Relaxed structures: SrCaHgP2

One point defect at a time was put into SrCaHgP2: Hg-on-Ca antisite; Ca-on-Sr antisite; P-on-Hg antisite. The perfect cell has 30 atoms. Its lattice was held, and the atoms relaxed.

SrCaHgP2 (Cmc21), relaxed in PBEsol:
{"group": "Cmc2_1", "cell": {"a": 4.226, "b": 16.588, "c": 6.842}, "sites": [["Ca", "4a", 0, 0.0284, 0.6714], ["Hg", "4a", 0, 0.4003, 0.8367], ["P", "4a", 0, 0.1738, 0.455], ["P", "4a", 0, 0.4405, 0.4596], ["Sr", "4a", 0, 0.1986, 0.9965]]}

SrCaHgP2 (Cmc21), relaxed in r2SCAN+D3(BJ):
{"group": "Cmc2_1", "cell": {"a": 4.241, "b": 16.765, "c": 6.835}, "sites": [["Ca", "4a", 0, 0.0277, 0.6722], ["Hg", "4a", 0, 0.3986, 0.8361], ["P", "4a", 0, 0.1737, 0.4596], ["P", "4a", 0, 0.4408, 0.4604], ["Sr", "4a", 0, 0.1978, 0.9911]]}

A neutral Hg-on-Ca antisite in SrCaHgP2 (Cmc21), 30-atom cell, relaxed in r2SCAN:
30
Lattice="4.2608 0 -6.9284 -6.3911 8.4215 0 6.3911 8.4215 0" pbc="T T T"
Sr 6.437 5.08 -6.883
Sr 4.33 13.544 -6.904
P 4.299 2.9 -6.668
P 8.54 7.35 -6.714
P 0.087 7.398 -6.656
P 4.324 7.408 -6.657
P 2.179 11.332 -6.675
P 6.433 11.334 -6.725
Hg 0.054 10.027 -5.912
Hg 4.32 10.135 -5.872
Hg 2.015 1.992 -5.468
Ca -2.124 7.983 -4.754
Ca 2.168 7.89 -4.673
Ca 6.439 7.975 -4.571
Sr 2.169 11.746 -3.473
Sr 4.339 3.278 -3.352
P 4.235 9.362 -3.253
P 2.194 1.002 -3.153
Sr -0.014 3.275 -3.186
P 2.133 5.435 -3.192
P -2.127 5.528 -3.194
P 0.051 9.39 -3.24
P 0.064 13.888 -3.236
Hg 0.018 6.709 -2.387
Hg 4.303 6.529 -2.343
Hg 2.089 15.2 -2.265
Ca -2.057 8.845 -1.214
Ca 2.135 8.833 -1.216
Hg 5.516 9.306 -0.983
Sr -2.115 5.127 -0.006

A neutral Hg-on-Ca antisite in SrCaHgP2 (Cmc21), 30-atom cell, relaxed in PBEsol:
30
Lattice="4.2258 0 -6.842 -6.3387 8.2941 0 6.3387 8.2941 0" pbc="T T T"
Sr 6.385 5.001 -6.815
P 4.268 2.857 -6.562
P 0.074 7.279 -6.563
P 4.288 7.288 -6.562
P 8.474 7.258 -6.609
P 2.158 11.172 -6.587
P 6.371 11.178 -6.59
Hg 0.058 9.88 -5.814
Hg 4.271 9.954 -5.801
Hg 2.035 1.884 -5.443
Ca -2.106 7.862 -4.683
Ca 2.137 7.765 -4.611
Ca 6.382 7.854 -4.514
Sr 2.145 11.584 -3.44
Sr 4.289 3.236 -3.317
Sr -0.022 3.243 -3.232
P 4.186 9.222 -3.207
P 0.047 9.256 -3.177
P 0.051 13.67 -3.186
P 2.146 0.988 -3.071
P 2.113 5.341 -3.143
P -2.112 5.438 -3.142
Hg 4.257 6.483 -2.335
Hg 0.022 6.622 -2.35
Hg 2.074 14.984 -2.259
Ca -2.046 8.708 -1.187
Ca 2.13 8.722 -1.183
Hg 5.582 9.139 -1.028
Sr -2.101 5.029 -0.014
Sr 0.058 13.34 0

A neutral Hg-on-Ca antisite in SrCaHgP2 (Cmc21), 30-atom cell, relaxed in r2SCAN+D3(BJ):
30
Lattice="4.2408 0 -6.8346 -6.3612 8.3826 0 6.3612 8.3826 0" pbc="T T T"
Sr 2.134 5.107 -6.816
Sr 6.403 5.058 -6.764
Sr 4.307 13.488 -6.784
P 6.402 11.291 -6.655
P 4.277 2.896 -6.585
P 8.498 7.313 -6.613
P 0.077 7.369 -6.565
P 4.304 7.371 -6.562
P 2.17 11.289 -6.607
Hg 0.057 10 -5.826
Hg 4.299 10.097 -5.794
Hg 2.01 1.98 -5.406
Ca -2.115 7.96 -4.691
Ca 2.154 7.864 -4.613
Ca 6.406 7.948 -4.509
Sr 2.157 11.689 -3.399
Sr 4.314 3.258 -3.28
P 2.121 5.401 -3.179
P -2.117 5.496 -3.177
P 0.049 9.349 -3.187
P 4.212 9.324 -3.208
P 0.058 13.815 -3.218
P 2.169 0.996 -3.09
Sr -0.019 3.261 -3.141
Hg 0.019 6.668 -2.356
Hg 4.277 6.496 -2.323
Hg 2.08 15.115 -2.251
Ca -2.048 8.794 -1.197
Ca 2.133 8.788 -1.198
Hg 5.546 9.228 -0.975

A neutral Ca-on-Sr antisite in SrCaHgP2 (Cmc21), 30-atom cell, relaxed in r2SCAN:
30
Lattice="4.2608 0 -6.9284 -6.3911 8.4215 0 6.3911 8.4215 0" pbc="T T T"
Sr 2.135 5.068 -6.901
Sr 6.379 5.079 -6.911
Sr 4.268 13.508 -6.881
P 0.006 7.426 -6.669
P 4.262 7.427 -6.663
P 8.515 7.428 -6.665
P 4.262 2.915 -6.606
P 2.13 11.342 -6.637
P 6.39 11.351 -6.534
Hg 0.005 10.117 -5.784
Hg 4.245 10.12 -5.77
Hg 8.533 10.121 -5.761
Ca -2.127 7.944 -4.656
Ca 2.131 7.931 -4.65
Ca 6.388 7.955 -4.651
Ca -0.001 3.326 -3.49
Sr 2.135 11.771 -3.465
Sr 4.256 3.337 -3.422
P 2.113 1.021 -3.189
P -2.095 5.47 -3.188
P 2.096 5.463 -3.184
P 0.007 9.417 -3.197
P 4.272 9.453 -3.189
P -0.003 13.929 -3.161
Hg 0.005 6.712 -2.319
Hg 4.245 6.712 -2.317
Hg 2.141 15.13 -2.324
Ca -2.128 8.899 -1.191
Ca 2.13 8.931 -1.176
Ca 6.389 8.923 -1.2

A neutral Ca-on-Sr antisite in SrCaHgP2 (Cmc21), 30-atom cell, relaxed in PBEsol:
30
Lattice="4.2258 0 -6.842 -6.3387 8.2941 0 6.3387 8.2941 0" pbc="T T T"
Sr 2.116 4.986 -6.823
Sr 6.328 4.997 -6.835
Sr 4.234 13.297 -6.806
P 0.006 7.309 -6.573
P 4.227 7.31 -6.568
P 8.445 7.31 -6.569
P 4.227 2.881 -6.523
P 2.112 11.181 -6.548
P 6.338 11.189 -6.441
Hg 0.004 9.946 -5.727
Hg 4.211 9.949 -5.71
Hg 8.462 9.948 -5.704
Ca -2.11 7.822 -4.595
Ca 2.113 7.812 -4.59
Ca 6.336 7.835 -4.59
Ca 0 3.281 -3.438
Sr 4.222 3.293 -3.391
Sr 2.116 11.599 -3.431
P 2.099 1.008 -3.136
P -2.079 5.378 -3.141
P 2.081 5.371 -3.14
P 0.006 9.28 -3.146
P 4.234 9.311 -3.136
P -0.003 13.709 -3.113
Hg 0.005 6.629 -2.304
Hg 4.208 6.632 -2.304
Hg 2.125 14.922 -2.31
Ca -2.109 8.764 -1.174
Ca 2.112 8.797 -1.159
Ca 6.337 8.782 -1.181

A neutral Ca-on-Sr antisite in SrCaHgP2 (Cmc21), 30-atom cell, relaxed in r2SCAN+D3(BJ):
30
Lattice="4.2408 0 -6.8346 -6.3612 8.3826 0 6.3612 8.3826 0" pbc="T T T"
Sr 2.123 5.054 -6.777
Sr 6.351 5.064 -6.787
Sr 4.248 13.45 -6.761
P 4.242 2.911 -6.556
P 0.006 7.392 -6.571
P 4.241 7.392 -6.565
P 8.476 7.392 -6.568
P 2.12 11.3 -6.569
P 6.36 11.306 -6.472
Hg 0.002 10.083 -5.716
Hg 4.226 10.087 -5.699
Hg 8.495 10.087 -5.695
Ca -2.119 7.916 -4.594
Ca 2.121 7.906 -4.588
Ca 6.359 7.932 -4.591
Ca 0 3.302 -3.399
Sr 4.237 3.316 -3.353
Sr 2.124 11.708 -3.385
P -2.085 5.434 -3.168
P 2.086 5.428 -3.166
P 2.104 1.019 -3.14
P 0.005 9.375 -3.148
P 4.252 9.41 -3.138
P -0.002 13.858 -3.144
Hg 0.004 6.667 -2.293
Hg 4.224 6.668 -2.294
Hg 2.133 15.048 -2.3
Ca -2.118 8.849 -1.177
Ca 2.12 8.878 -1.163
Ca 6.359 8.864 -1.186

A neutral P-on-Hg antisite in SrCaHgP2 (Cmc21), 30-atom cell, relaxed in r2SCAN:
30
Lattice="4.2608 0 -6.9284 -6.3911 8.4215 0 6.3911 8.4215 0" pbc="T T T"
Sr 2.088 5.004 -6.864
Sr 6.399 5.044 -6.845
P 4.23 7.215 -6.788
P 4.236 2.899 -6.704
P 0.016 7.415 -6.673
P 8.544 7.398 -6.652
P 2.167 11.337 -6.73
P 6.378 11.259 -6.593
Hg 4.218 10.145 -5.761
Hg 8.555 10.057 -5.809
Hg 0.012 10.211 -5.829
Ca 6.388 7.997 -4.712
Ca -1.989 7.943 -4.606
Ca 1.99 7.952 -4.615
Sr 2.144 11.821 -3.479
Sr 4.248 3.38 -3.446
Sr 0.008 3.315 -3.31
P 0.012 9.731 -3.28
P 2.154 0.999 -3.205
P 4.227 9.397 -3.238
P 0.002 14.001 -3.223
P 2.021 5.586 -2.959
P -2.011 5.576 -2.924
Hg 2.123 15.21 -2.368
Hg 4.269 6.759 -2.319
P -0.027 6.49 -2.048
Ca -2.033 8.865 -1.271
Ca 2.014 8.863 -1.282
Ca 6.403 8.867 -1.187
Sr 0.035 13.489 -0.101

A neutral P-on-Hg antisite in SrCaHgP2 (Cmc21), 30-atom cell, relaxed in PBEsol:
30
Lattice="4.2258 0 -6.842 -6.3387 8.2941 0 6.3387 8.2941 0" pbc="T T T"
Sr 2.066 4.926 -6.779
Sr 6.351 4.963 -6.746
P 4.195 7.105 -6.655
P 4.202 2.872 -6.614
P 0.016 7.306 -6.585
P 8.476 7.279 -6.556
P 2.149 11.17 -6.646
P 6.323 11.098 -6.502
Hg 8.483 9.894 -5.75
Hg 0.013 10.02 -5.785
Hg 4.182 9.949 -5.715
Ca -1.985 7.828 -4.557
Ca 1.985 7.833 -4.559
Ca 6.335 7.877 -4.646
Sr 2.131 11.647 -3.456
Sr 4.211 3.335 -3.416
Sr 0.005 3.271 -3.289
P 2.136 0.995 -3.156
P 4.192 9.267 -3.18
P 0.012 9.583 -3.232
P 0.002 13.773 -3.18
P -1.988 5.495 -2.886
P 1.995 5.498 -2.905
Hg 4.236 6.672 -2.301
Hg 2.105 14.989 -2.348
P -0.017 6.415 -2.014
Ca -2.012 8.726 -1.259
Ca 1.998 8.728 -1.261
Ca 6.346 8.742 -1.175
Sr 0.035 13.275 -0.109

A neutral P-on-Hg antisite in SrCaHgP2 (Cmc21), 30-atom cell, relaxed in r2SCAN+D3(BJ):
30
Lattice="4.2408 0 -6.8346 -6.3612 8.3826 0 6.3612 8.3826 0" pbc="T T T"
Sr 2.077 4.988 -6.743
Sr 6.368 5.027 -6.73
P 4.208 7.185 -6.695
P 2.154 11.296 -6.656
P 4.217 2.894 -6.628
P 0.018 7.38 -6.579
P 8.505 7.363 -6.553
P 6.349 11.217 -6.53
Hg 0.014 10.167 -5.755
Hg 8.514 10.018 -5.737
Hg 4.198 10.102 -5.697
Ca 6.352 7.967 -4.654
Ca 1.985 7.923 -4.556
Ca -1.973 7.912 -4.539
Sr 4.224 3.362 -3.376
Sr 2.139 11.761 -3.4
P 2.143 0.995 -3.155
Sr 0.007 3.294 -3.247
P 4.208 9.355 -3.188
P 0.012 9.691 -3.22
P 0.002 13.925 -3.198
P -2.006 5.537 -2.906
P 2.013 5.551 -2.943
Hg 4.252 6.718 -2.295
Hg 2.112 15.131 -2.35
P -0.027 6.449 -2.04
Ca -2.027 8.82 -1.253
Ca 2.009 8.811 -1.266
Ca 6.372 8.821 -1.174
Sr 0.035 13.435 -0.07
